Relaxed structures: Ga6AlAs6Sb

One point defect at a time was put into Ga6AlAs6Sb: Ga vacancy (site 6 of 6); Ga-on-As antisite (site 1 of 6); As vacancy (site 5 of 6). The perfect cell has 42 atoms. Its lattice was held, and the atoms relaxed.

Ga6AlAs6Sb (R3m), relaxed in r2SCAN+D3(BJ):
{"group": "R3m", "cell": {"a": 4.039, "c": 69.189}, "sites": [["Al", "3a", 0, 0, 0.1428], ["As", "3a", 0, 0, 0.0378], ["As", "3a", 0, 0, 0.1782], ["As", "3a", 0, 0, 0.4648], ["As", "3a", 0, 0, 0.6051], ["As", "3a", 0, 0, 0.7512], ["As", "3a", 0, 0, 0.8917], ["Ga", "3a", 0, 0, 0.0027], ["Ga", "3a", 0, 0, 0.2833], ["Ga", "3a", 0, 0, 0.4294], ["Ga", "3a", 0, 0, 0.5698], ["Ga", "3a", 0, 0, 0.7159], ["Ga", "3a", 0, 0, 0.8564], ["Sb", "3a", 0, 0, 0.3213]]}

A neutral Ga vacancy (site 6 of 6) in Ga6AlAs6Sb (R3m), 42-atom cell, relaxed in r2SCAN:
41
Lattice="6.0862 -3.5139 0 6.0862 3.5139 0 2.0287 1.1713 23.1888" pbc="T T T"
Sb 2.074 0.963 0.627
Sb 9.985 1.314 0.627
Sb 6.117 1.189 3.001
Ga 2.035 1.154 3.251
Ga 10.132 1.186 3.251
As 6.092 -1.221 4.2
As 10.104 -1.141 4.2
As 8.168 2.373 4.259
Ga 6.089 -1.159 6.675
Ga 4.07 2.339 6.675
Ga 8.104 2.336 6.714
As 4.059 0.001 7.476
As 8.122 -0.008 7.478
As 12.169 0.01 7.478
Ga 4.063 0.003 9.946
Ga 8.118 -0.004 9.945
Ga 12.171 0.005 9.945
As 2.031 1.169 10.748
As 6.093 1.175 10.745
As 10.143 1.174 10.748
Al 2.032 1.172 13.221
Al 6.095 1.177 13.22
Al 10.146 1.174 13.221
As 6.088 -1.166 13.997
As 4.063 2.341 13.997
As 8.123 2.347 14.016
Ga 6.084 -1.163 16.471
Ga 4.064 2.337 16.471
Ga 8.129 2.351 16.499
As 4.074 0.01 17.315
As 8.121 -0.009 17.257
As 12.168 0.01 17.257
Ga 8.115 0.015 19.716
Ga 6.099 3.506 19.716
Ga 4.055 -0.001 19.806
As 8.096 -2.345 20.56
As 6.13 1.196 20.569
As 10.132 1.157 20.56
Ga 9.619 1.149 23.02
Ga 6.847 1.61 22.97
Ga 7.833 4.242 23.02

A neutral Ga vacancy (site 6 of 6) in Ga6AlAs6Sb (R3m), 42-atom cell, relaxed in PBEsol:
41
Lattice="6.0753 -3.5076 0 6.0753 3.5076 0 2.0251 1.1692 23.1679" pbc="T T T"
Sb 2.078 0.982 0.62
Sb 9.989 1.308 0.62
Sb 6.135 1.204 2.902
Ga 2.062 1.162 3.243
Ga 10.137 1.205 3.243
As 6.11 -1.195 4.159
As 10.121 -1.127 4.159
As 8.167 2.377 4.228
Ga 6.092 -1.145 6.638
Ga 4.08 2.341 6.638
Ga 8.097 2.337 6.685
As 4.062 0.007 7.447
As 8.122 -0.004 7.453
As 12.158 0.021 7.453
Ga 4.061 0.007 9.919
Ga 8.11 -0.003 9.921
Ga 12.153 0.01 9.921
As 2.032 1.168 10.73
As 6.087 1.176 10.723
As 10.128 1.175 10.73
Al 2.025 1.166 13.206
Al 6.081 1.172 13.202
Al 10.122 1.171 13.206
As 6.073 -1.167 13.992
As 4.051 2.335 13.992
As 8.102 2.339 14.017
Ga 6.062 -1.169 16.466
Ga 4.044 2.326 16.466
Ga 8.098 2.337 16.5
As 4.053 0.001 17.308
As 8.094 -0.02 17.268
As 12.13 0.004 17.268
Ga 8.08 0.002 19.731
Ga 6.067 3.489 19.731
Ga 4.017 -0.019 19.792
As 1.989 1.147 20.585
As 10.088 1.149 20.585
As 6.083 1.174 20.572
Ga 6.745 1.556 22.986
Ga 9.59 1.235 23.056
Ga 7.889 4.18 23.056

A neutral Ga vacancy (site 6 of 6) in Ga6AlAs6Sb (R3m), 42-atom cell, relaxed in r2SCAN+D3(BJ):
41
Lattice="6.0578 -3.4974 0 6.0578 3.4974 0 2.0193 1.1658 23.0631" pbc="T T T"
Sb 2.065 0.956 0.618
Sb 9.938 1.31 0.618
Sb 6.095 1.187 2.961
Ga 2.029 1.15 3.23
Ga 10.087 1.182 3.23
As 6.067 -1.211 4.169
As 10.062 -1.135 4.169
As 8.132 2.363 4.23
Ga 6.062 -1.151 6.632
Ga 4.053 2.328 6.632
Ga 8.065 2.325 6.675
As 4.04 0.001 7.43
As 8.086 -0.009 7.433
As 12.112 0.012 7.433
Ga 4.045 0.004 9.889
Ga 8.081 -0.004 9.889
Ga 12.114 0.006 9.889
As 2.021 1.164 10.688
As 6.065 1.17 10.684
As 10.095 1.169 10.688
Al 6.067 1.171 13.148
Al 2.022 1.165 13.15
Al 10.097 1.168 13.15
As 6.059 -1.161 13.922
As 4.043 2.33 13.922
As 8.085 2.336 13.943
Ga 6.055 -1.158 16.384
Ga 4.044 2.325 16.384
Ga 8.09 2.339 16.415
As 4.055 0.009 17.226
As 8.082 -0.01 17.167
As 12.11 0.01 17.167
Ga 8.075 0.012 19.615
Ga 6.068 3.49 19.615
Ga 4.034 -0.002 19.706
As 8.057 -2.336 20.457
As 6.099 1.189 20.463
As 10.082 1.151 20.457
Ga 9.568 1.149 22.907
Ga 6.812 1.601 22.855
Ga 7.798 4.215 22.907

A neutral Ga-on-As antisite (site 1 of 6) in Ga6AlAs6Sb (R3m), 42-atom cell, relaxed in r2SCAN:
42
Lattice="6.0862 -3.5139 0 6.0862 3.5139 0 2.0287 1.1713 23.1888" pbc="T T T"
Sb 2.036 1.167 0.893
Sb 6.079 1.167 0.893
Sb 10.144 1.18 0.893
Ga 8.101 -2.333 3.53
Ga 6.102 1.18 3.529
Ga 10.144 1.154 3.53
As 6.077 -1.165 4.322
As 4.058 2.331 4.322
As 8.126 2.349 4.322
Ga 6.083 -1.169 6.772
Ga 4.058 2.339 6.772
Ga 8.119 2.345 6.772
As 4.058 0 7.561
As 8.116 0 7.55
As 6.087 3.515 7.55
Ga 4.056 -0.001 10.006
Ga 8.116 -0.001 9.998
Ga 12.172 0.001 9.998
As 8.114 -2.342 10.794
As 6.087 1.172 10.785
As 10.143 1.17 10.794
Al 8.114 -2.343 13.249
Al 6.086 1.171 13.236
Al 10.143 1.17 13.249
As 6.085 -1.167 14.017
As 4.061 2.339 14.017
As 8.111 2.34 14.017
Ga 6.085 -1.156 16.474
Ga 4.07 2.334 16.474
Ga 8.1 2.334 16.474
As 4.04 -0.01 17.274
As 8.13 -0.01 17.274
As 12.171 0.018 17.274
Ga 4.094 0.021 19.724
Ga 8.082 0.019 19.723
Ga 6.087 3.476 19.723
As 2.029 1.171 20.539
As 10.144 1.171 20.539
Ga 6.087 1.172 20.598
Ga 2.029 1.171 22.971
Ga 6.087 1.172 22.957
Ga 10.144 1.171 22.971

A neutral Ga-on-As antisite (site 1 of 6) in Ga6AlAs6Sb (R3m), 42-atom cell, relaxed in PBEsol:
42
Lattice="6.0753 -3.5076 0 6.0753 3.5076 0 2.0251 1.1692 23.1679" pbc="T T T"
Sb 2.036 1.163 0.893
Sb 6.065 1.163 0.893
Sb 10.126 1.182 0.893
Ga 8.086 -2.329 3.523
Ga 6.092 1.179 3.523
Ga 10.126 1.152 3.523
As 6.065 -1.162 4.315
As 4.051 2.326 4.315
As 8.112 2.345 4.315
Ga 6.072 -1.167 6.763
Ga 4.051 2.334 6.763
Ga 8.105 2.341 6.763
As 8.101 0 7.541
As 6.076 3.508 7.541
As 4.051 0 7.554
Ga 4.048 -0.001 9.997
Ga 8.102 -0.001 9.989
Ga 12.15 0.002 9.989
As 8.099 -2.338 10.782
As 6.076 1.17 10.771
As 10.125 1.168 10.782
Al 8.099 -2.338 13.239
Al 6.075 1.169 13.224
Al 10.125 1.168 13.239
As 6.074 -1.164 14.009
As 4.054 2.335 14.009
As 8.095 2.335 14.009
Ga 6.074 -1.152 16.466
Ga 4.065 2.329 16.466
Ga 8.084 2.329 16.466
As 4.032 -0.011 17.265
As 8.117 -0.011 17.264
As 12.15 0.02 17.264
Ga 4.085 0.02 19.715
Ga 8.068 0.019 19.715
Ga 6.075 3.47 19.715
As 2.025 1.169 20.516
As 10.125 1.169 20.516
Ga 6.075 1.169 20.56
Ga 2.026 1.169 22.947
Ga 6.076 1.17 22.922
Ga 10.126 1.169 22.947

A neutral Ga-on-As antisite (site 1 of 6) in Ga6AlAs6Sb (R3m), 42-atom cell, relaxed in r2SCAN+D3(BJ):
42
Lattice="6.0578 -3.4974 0 6.0578 3.4974 0 2.0193 1.1658 23.0631" pbc="T T T"
Sb 2.027 1.162 0.89
Sb 6.051 1.162 0.89
Sb 10.096 1.174 0.89
Ga 8.062 -2.322 3.513
Ga 10.097 1.149 3.513
Ga 6.074 1.175 3.512
As 6.048 -1.159 4.299
As 4.039 2.32 4.299
As 8.088 2.338 4.299
Ga 6.055 -1.163 6.736
Ga 4.039 2.328 6.736
Ga 8.081 2.334 6.736
As 4.039 0 7.52
As 8.078 0 7.509
As 6.058 3.498 7.509
Ga 8.078 -0.001 9.945
Ga 12.115 0.001 9.945
Ga 4.037 -0.001 9.953
As 8.076 -2.331 10.735
As 6.058 1.166 10.726
As 10.096 1.164 10.735
Al 8.076 -2.332 13.178
Al 6.058 1.166 13.165
Al 10.095 1.165 13.178
As 6.056 -1.161 13.94
As 4.042 2.328 13.94
As 8.073 2.329 13.94
Ga 6.056 -1.15 16.385
Ga 4.052 2.322 16.385
Ga 8.062 2.323 16.386
As 4.021 -0.01 17.18
As 8.092 -0.01 17.179
As 12.114 0.018 17.179
Ga 4.075 0.021 19.617
Ga 8.043 0.02 19.616
Ga 6.058 3.458 19.616
As 2.019 1.166 20.424
As 10.096 1.166 20.424
Ga 6.059 1.166 20.483
Ga 2.019 1.166 22.844
Ga 6.058 1.166 22.83
Ga 10.096 1.166 22.844

A neutral As vacancy (site 5 of 6) in Ga6AlAs6Sb (R3m), 42-atom cell, relaxed in r2SCAN:
41
Lattice="6.0862 -3.5139 0 6.0862 3.5139 0 2.0287 1.1713 23.1888" pbc="T T T"
Sb 8.079 -2.344 0.933
Sb 10.125 1.141 0.933
Sb 6.056 1.154 0.88
Ga 5.962 1.1 3.544
Ga 8.027 -2.319 3.633
Ga 10.121 1.084 3.633
As 8.05 2.305 4.27
As 5.974 -1.176 4.507
As 3.997 2.247 4.507
Ga 7.735 2.123 6.65
Ga 5.793 -1.028 7.079
Ga 4.035 2.017 7.079
As 8.093 -0.081 7.567
As 12.091 0.021 7.567
Ga 4.27 0.123 9.465
Ga 8.223 0.077 9.995
Ga 6.206 3.569 9.995
As 2.215 1.195 10.65
As 10.257 1.321 10.65
As 6.159 1.213 10.718
Al 2.133 1.188 13.133
Al 10.21 1.253 13.133
Al 6.119 1.19 13.181
As 6.171 -1.154 13.969
As 10.201 -1.106 13.969
As 8.162 2.37 13.971
Ga 6.13 -1.159 16.445
Ga 10.176 -1.14 16.445
Ga 8.147 2.361 16.445
As 4.09 0.019 17.258
As 8.144 0.021 17.282
As 6.119 3.529 17.282
Ga 4.065 0.004 19.733
Ga 8.118 0.006 19.753
Ga 6.092 3.514 19.753
As 2.034 1.172 20.569
As 6.081 1.168 20.583
As 10.147 1.176 20.569
Ga 8.096 -2.345 23.024
Ga 6.045 1.148 23.046
Ga 10.132 1.156 23.024

A neutral As vacancy (site 5 of 6) in Ga6AlAs6Sb (R3m), 42-atom cell, relaxed in PBEsol:
41
Lattice="6.0753 -3.5076 0 6.0753 3.5076 0 2.0251 1.1692 23.1679" pbc="T T T"
Sb 6.046 1.152 0.892
Sb 8.064 -2.336 0.95
Sb 10.109 1.136 0.95
Ga 8.013 -2.312 3.648
Ga 5.948 1.096 3.556
Ga 10.104 1.08 3.648
As 8.034 2.3 4.269
As 5.962 -1.172 4.529
As 3.991 2.242 4.529
Ga 7.755 2.139 6.666
Ga 5.756 -0.997 7.096
Ga 4.04 1.976 7.096
As 8.084 -0.094 7.55
As 12.061 0.033 7.55
Ga 4.26 0.121 9.423
Ga 8.214 0.078 9.977
Ga 6.199 3.567 9.977
As 2.224 1.189 10.623
As 10.242 1.332 10.623
As 6.143 1.208 10.689
Al 2.131 1.182 13.106
Al 10.19 1.254 13.106
Al 6.102 1.185 13.155
As 6.163 -1.156 13.95
As 10.181 -1.1 13.95
As 8.143 2.363 13.952
Ga 6.117 -1.159 16.424
Ga 10.155 -1.138 16.424
Ga 8.128 2.354 16.424
As 4.081 0.018 17.235
As 8.127 0.02 17.265
As 6.106 3.521 17.265
Ga 4.056 0.003 19.708
Ga 8.1 0.005 19.734
Ga 6.079 3.505 19.734
As 2.03 1.168 20.549
As 10.127 1.174 20.549
As 6.067 1.165 20.567
Ga 8.083 -2.34 23.003
Ga 6.031 1.144 23.029
Ga 10.115 1.155 23.003

A neutral As vacancy (site 5 of 6) in Ga6AlAs6Sb (R3m), 42-atom cell, relaxed in r2SCAN+D3(BJ):
41
Lattice="6.0578 -3.4974 0 6.0578 3.4974 0 2.0193 1.1658 23.0631" pbc="T T T"
Sb 8.042 -2.33 0.942
Sb 10.081 1.135 0.942
Sb 6.032 1.151 0.889
Ga 5.94 1.098 3.543
Ga 7.991 -2.303 3.628
Ga 10.078 1.077 3.628
As 8.022 2.3 4.257
As 5.946 -1.168 4.5
As 3.981 2.236 4.5
Ga 7.725 2.128 6.634
Ga 5.743 -1.02 7.061
Ga 4.008 1.986 7.061
As 8.047 -0.084 7.522
As 12.027 0.016 7.522
Ga 4.252 0.123 9.36
Ga 8.185 0.074 9.94
Ga 6.176 3.553 9.94
As 2.213 1.182 10.579
As 6.121 1.202 10.646
As 10.207 1.325 10.579
Al 2.123 1.18 13.05
Al 6.085 1.181 13.099
Al 10.16 1.248 13.05
As 6.142 -1.151 13.885
As 10.151 -1.1 13.885
As 8.12 2.357 13.886
Ga 6.1 -1.154 16.35
Ga 10.127 -1.135 16.35
Ga 8.107 2.349 16.349
As 4.071 0.019 17.159
As 8.105 0.02 17.185
As 6.09 3.512 17.185
Ga 4.046 0.005 19.622
Ga 8.08 0.006 19.644
Ga 6.065 3.497 19.644
As 2.026 1.167 20.456
As 6.053 1.163 20.473
As 10.101 1.171 20.456
Ga 8.061 -2.333 22.899
Ga 6.018 1.143 22.925
Ga 10.087 1.153 22.899
